Relaxed structures: Cu3AsTe4

Biaxial strain was applied to Cu3AsTe4 in the (001) plane. Positive strain is tensile. The atoms and the rest of the lattice relaxed, so that the only stress is the imposed one.

Cu3AsTe4 (Pmn21), relaxed in r2SCAN (VASP):
{"group": "Pmn2_1", "cell": {"a": 8.421, "b": 7.231, "c": 6.948}, "sites": [["As", "2a", 0, 0.1692, 0.4985], ["Cu", "2a", 0, 0.8356, 0.9986], ["Cu", "4b", 0.2488, 0.6723, 0.4966], ["Te", "2a", 0, 0.1701, 0.1106], ["Te", "2a", 0, 0.8237, 0.6313], ["Te", "4b", 0.2389, 0.6569, 0.1304]]}

Cu3AsTe4 (Pmn21), -1.5% biaxial strain in the (001) plane, relaxed in r2SCAN (VASP):
{"group": "Pmn2_1", "cell": {"a": 8.294, "b": 7.122, "c": 7.024}, "sites": [["As", "2a", 0, 0.1684, 0.4971], ["Cu", "2a", 0, 0.8356, 0.9961], ["Cu", "4b", 0.2483, 0.6716, 0.4939], ["Te", "2a", 0, 0.1703, 0.1118], ["Te", "2a", 0, 0.8224, 0.6342], ["Te", "4b", 0.2389, 0.6571, 0.133]]}

Cu3AsTe4 (Pmn21), -1.5% biaxial strain in the (001) plane, relaxed in PBEsol (VASP):
{"group": "Pmn2_1", "cell": {"a": 8.242, "b": 7.053, "c": 6.991}, "sites": [["As", "2a", 0, 0.1692, 0.4975], ["Cu", "2a", 0, 0.835, 0.994], ["Cu", "4b", 0.2483, 0.6711, 0.4936], ["Te", "2a", 0, 0.1699, 0.1091], ["Te", "2a", 0, 0.8188, 0.6351], ["Te", "4b", 0.2358, 0.6562, 0.1351]]}

Cu3AsTe4 (Pmn21), -0.75% biaxial strain in the (001) plane, relaxed in r2SCAN (VASP):
{"group": "Pmn2_1", "cell": {"a": 8.357, "b": 7.176, "c": 6.984}, "sites": [["As", "2a", 0, 0.1691, 0.4978], ["Cu", "2a", 0, 0.8355, 0.9972], ["Cu", "4b", 0.2485, 0.6722, 0.4953], ["Te", "2a", 0, 0.1701, 0.1113], ["Te", "2a", 0, 0.8233, 0.6326], ["Te", "4b", 0.2389, 0.6569, 0.1317]]}

Cu3AsTe4 (Pmn21), -0.75% biaxial strain in the (001) plane, relaxed in PBEsol (VASP):
{"group": "Pmn2_1", "cell": {"a": 8.304, "b": 7.107, "c": 6.944}, "sites": [["As", "2a", 0, 0.1698, 0.4983], ["Cu", "2a", 0, 0.8352, 0.9955], ["Cu", "4b", 0.2486, 0.6714, 0.4953], ["Te", "2a", 0, 0.1698, 0.1082], ["Te", "2a", 0, 0.8196, 0.6333], ["Te", "4b", 0.2357, 0.6562, 0.1336]]}

Cu3AsTe4 (Pmn21), +0.75% biaxial strain in the (001) plane, relaxed in r2SCAN (VASP):
{"group": "Pmn2_1", "cell": {"a": 8.483, "b": 7.285, "c": 6.915}, "sites": [["As", "2a", 0, 0.1689, 0.499], ["Cu", "2a", 0, 0.8361, 0.9996], ["Cu", "4b", 0.2491, 0.6715, 0.4982], ["Te", "2a", 0, 0.1705, 0.1096], ["Te", "2a", 0, 0.8236, 0.6298], ["Te", "4b", 0.239, 0.6576, 0.1293]]}

Cu3AsTe4 (Pmn21), +0.75% biaxial strain in the (001) plane, relaxed in PBEsol (VASP):
{"group": "Pmn2_1", "cell": {"a": 8.43, "b": 7.214, "c": 6.862}, "sites": [["As", "2a", 0, 0.1706, 0.4997], ["Cu", "2a", 0, 0.8354, 0.9981], ["Cu", "4b", 0.2491, 0.6719, 0.4985], ["Te", "2a", 0, 0.1696, 0.1064], ["Te", "2a", 0, 0.8209, 0.63], ["Te", "4b", 0.2357, 0.6562, 0.1309]]}

Cu3AsTe4 (Pmn21), +1.5% biaxial strain in the (001) plane, relaxed in r2SCAN (VASP):
{"group": "Pmn2_1", "cell": {"a": 8.547, "b": 7.339, "c": 6.883}, "sites": [["As", "2a", 0, 0.1695, 0.4995], ["Cu", "2a", 0, 0.8353, 0.0005], ["Cu", "4b", 0.2495, 0.6721, 0.4996], ["Te", "2a", 0, 0.1697, 0.1088], ["Te", "2a", 0, 0.8244, 0.6283], ["Te", "4b", 0.239, 0.6572, 0.1283]]}

Cu3AsTe4 (Pmn21), +1.5% biaxial strain in the (001) plane, relaxed in PBEsol (VASP):
{"group": "Pmn2_1", "cell": {"a": 8.493, "b": 7.268, "c": 6.825}, "sites": [["As", "2a", 0, 0.1708, 0.5004], ["Cu", "2a", 0, 0.8353, 0.9993], ["Cu", "4b", 0.2494, 0.672, 0.5], ["Te", "2a", 0, 0.1694, 0.1054], ["Te", "2a", 0, 0.8213, 0.6286], ["Te", "4b", 0.2357, 0.6562, 0.1297]]}

Cu3AsTe4 (Pmn21), +1.5% biaxial strain in the (001) plane, other dimensions held, relaxed in r2SCAN (VASP):
{"group": "Pmn2_1", "cell": {"a": 8.547, "b": 7.339, "c": 6.949}, "sites": [["As", "2a", 0, 0.1691, 0.499], ["Cu", "2a", 0, 0.8351, 0.9997], ["Cu", "4b", 0.2495, 0.6719, 0.4986], ["Te", "2a", 0, 0.1697, 0.1095], ["Te", "2a", 0, 0.8241, 0.6292], ["Te", "4b", 0.2393, 0.6574, 0.1292]]}

Cu3AsTe4 (Pmn21), +1.5% biaxial strain in the (001) plane, other dimensions held, relaxed in PBEsol (VASP):
{"group": "Pmn2_1", "cell": {"a": 8.493, "b": 7.268, "c": 6.902}, "sites": [["As", "2a", 0, 0.1701, 0.4996], ["Cu", "2a", 0, 0.8352, 0.9983], ["Cu", "4b", 0.2493, 0.6715, 0.4988], ["Te", "2a", 0, 0.1695, 0.1061], ["Te", "2a", 0, 0.8207, 0.6298], ["Te", "4b", 0.236, 0.6565, 0.1308]]}
